Relaxed structures: HgZn3Se3Te

In HgZn3Se3Te, every Zn atom was replaced by Be, Mg, Mn or Cd. Each began in the structure of HgZn3Se3Te, and the atoms and the lattice relaxed within its symmetry.

HgBe3Se3Te (P3m1), unstable to distortion according to a learned potential, relaxed in PBEsol:
{"group": "P3m1", "cell": {"a": 3.515, "c": 15.582}, "sites": [["Be", "1a", 0, 0, 0.192], ["Be", "1a", 0, 0, 0.8032], ["Be", "1c", "2/3", "1/3", 0.998], ["Hg", "1c", "2/3", "1/3", 0.5662], ["Se", "1a", 0, 0, 0.9475], ["Se", "1c", "2/3", "1/3", 0.1415], ["Se", "1c", "2/3", "1/3", 0.7527], ["Te", "1a", 0, 0, 0.3489]]}

HgBe3Se3Te (P3m1), unstable to distortion according to a learned potential, relaxed in r2SCAN+rVV10:
{"group": "P3m1", "cell": {"a": 3.541, "c": 15.62}, "sites": [["Be", "1a", 0, 0, 0.1911], ["Be", "1a", 0, 0, 0.8023], ["Be", "1c", "2/3", "1/3", 0.9969], ["Hg", "1c", "2/3", "1/3", 0.5681], ["Se", "1a", 0, 0, 0.9476], ["Se", "1c", "2/3", "1/3", 0.1414], ["Se", "1c", "2/3", "1/3", 0.7536], ["Te", "1a", 0, 0, 0.3491]]}

HgBe3Se3Te (P3m1), unstable to distortion according to a learned potential, relaxed in HSE06:
{"group": "P3m1", "cell": {"a": 3.542, "c": 16.162}, "sites": [["Be", "1a", 0, 0, 0.1829], ["Be", "1a", 0, 0, 0.808], ["Be", "1c", "2/3", "1/3", 0.9955], ["Hg", "1c", "2/3", "1/3", 0.583], ["Se", "1a", 0, 0, 0.9484], ["Se", "1c", "2/3", "1/3", 0.1354], ["Se", "1c", "2/3", "1/3", 0.7613], ["Te", "1a", 0, 0, 0.3355]]}

HgMg3Se3Te (P3m1), relaxed in r2SCAN+rVV10:
{"group": "P3m1", "cell": {"a": 4.324, "c": 13.956}, "sites": [["Hg", "1c", "2/3", "1/3", 0.5156], ["Mg", "1a", 0, 0, 0.229], ["Mg", "1a", 0, 0, 0.7561], ["Mg", "1c", "2/3", "1/3", 0.9934], ["Se", "1a", 0, 0, 0.9412], ["Se", "1c", "2/3", "1/3", 0.1782], ["Se", "1c", "2/3", "1/3", 0.7061], ["Te", "1a", 0, 0, 0.4303]]}

HgMn3Se3Te (P3m1), spin-polarized, not the ground state, relaxed in r2SCAN+rVV10:
{"group": "P3m1", "cell": {"a": 4.301, "c": 13.801}, "sites": [["Hg", "1c", "2/3", "1/3", 0.5157], ["Mn", "1a", 0, 0, 0.2283], ["Mn", "1a", 0, 0, 0.7566], ["Mn", "1c", "2/3", "1/3", 0.9933], ["Se", "1a", 0, 0, 0.9423], ["Se", "1c", "2/3", "1/3", 0.179], ["Se", "1c", "2/3", "1/3", 0.7078], ["Te", "1a", 0, 0, 0.4269]]}

HgMn3Se3Te (P3m1), spin-polarized, not the ground state, relaxed in HSE06:
{"group": "P3m1", "cell": {"a": 4.349, "c": 13.938}, "sites": [["Hg", "1c", "2/3", "1/3", 0.5142], ["Mn", "1a", 0, 0, 0.2299], ["Mn", "1a", 0, 0, 0.7559], ["Mn", "1c", "2/3", "1/3", 0.9934], ["Se", "1a", 0, 0, 0.9418], ["Se", "1c", "2/3", "1/3", 0.1792], ["Se", "1c", "2/3", "1/3", 0.7057], ["Te", "1a", 0, 0, 0.4299]]}

HgCd3Se3Te (P3m1), held on the lattice of HgZn3Se3Te, relaxed in r2SCAN+rVV10:
{"group": "P3m1", "cell": {"a": 4.113, "c": 13.796}, "sites": [["Cd", "1a", 0, 0, 0.2379], ["Cd", "1a", 0, 0, 0.7555], ["Cd", "1c", "2/3", "1/3", 0.9965], ["Hg", "1c", "2/3", "1/3", 0.5169], ["Se", "1a", 0, 0, 0.9373], ["Se", "1c", "2/3", "1/3", 0.1782], ["Se", "1c", "2/3", "1/3", 0.6976], ["Te", "1a", 0, 0, 0.4301]]}

HgCd3Se3Te (P3m1), held on the lattice of HgZn3Se3Te, relaxed in HSE06:
{"group": "P3m1", "cell": {"a": 4.168, "c": 13.842}, "sites": [["Cd", "1a", 0, 0, 0.2377], ["Cd", "1a", 0, 0, 0.7547], ["Cd", "1c", "2/3", "1/3", 0.9961], ["Hg", "1c", "2/3", "1/3", 0.5153], ["Se", "1a", 0, 0, 0.9379], ["Se", "1c", "2/3", "1/3", 0.1792], ["Se", "1c", "2/3", "1/3", 0.6975], ["Te", "1a", 0, 0, 0.4316]]}
